Computed properties of Ru3NiSi8 (R-3m)

This crystal was modelled from Co3NiSi8 (R-3m; itself made from CoSi2 by substitution) by replacing Co by Ru.

The geometry is from PBEsol (VASP, 450 eV cutoff) under symmetry constraints. Values from the machine-learned potential PET-OMat-S follow a separate relaxation.

Computing times, on virtual CPUs of a shared server
Method | k-points | Work | Runs | Total CPU time
PBEsol (VASP) | 9×9×9 | 4 cells of 12 atoms, relaxed | 24 | 4 h
LAK (VASP) | 9×9×9 | 4 cells of 12 atoms, fixed geometry | 11 | 4.1 h
PET-OMat-S | n/a | 4 cells of 12 atoms, relaxed, some with phonons and elastic constants | 121 | 1.1 min
This crystal was computed as one of a series. A total includes any relaxation, mostly from another method's geometry, and further runs for band edges, spin states, other properties or references, whose cells and meshes can differ.

A machine-learned potential finds that this structure, once disturbed, distorts and gains at least 73 meV per atom. The properties listed below are for a state with no moment on Ni. The density of states is a broadened average over interpolated bands, and can be 20% or more from the value at the Fermi level itself.

The crystal is trigonal (R-3m). Its primitive cell in POSCAR format:
Ru3NiSi8
1.0
1.9114 -3.3106 0
1.9114 3.3106 0
-1.9114 1.1035 13.5866
Si Ru Ni
8 3 1
Direct
0.3724 0.6862 0.0586
0.1145 0.0573 0.1718
0.8855 0.9427 0.8282
0.6276 0.3138 0.9414
0.3859 0.1929 0.5788
0.1198 0.5599 0.6797
0.8802 0.4401 0.3203
0.6141 0.8071 0.4212
0.4916 0.7458 0.2374
0.5084 0.2542 0.7626
0 0.5 0.5
0 0 0

At 0 K, PET-OMat-S finds it unstable, with imaginary vibration in a supercell of 48 atoms (down to 97i cm⁻¹).

Property | Method and value
Formation energy (eV/atom) | PBEsol gives −0.374, PET-OMat-S gives −0.317
Volume per atom (Å³) | PBEsol gives 14.33, PET-OMat-S gives 14.79
Bulk modulus (GPa) | PET-OMat-S gives 157
Density of states within 0.4 eV of E_F (states/eV per atom) | PBEsol gives 0.42

It has no band gap in PBEsol, and the states at the Fermi level are mainly Ru d and Si p.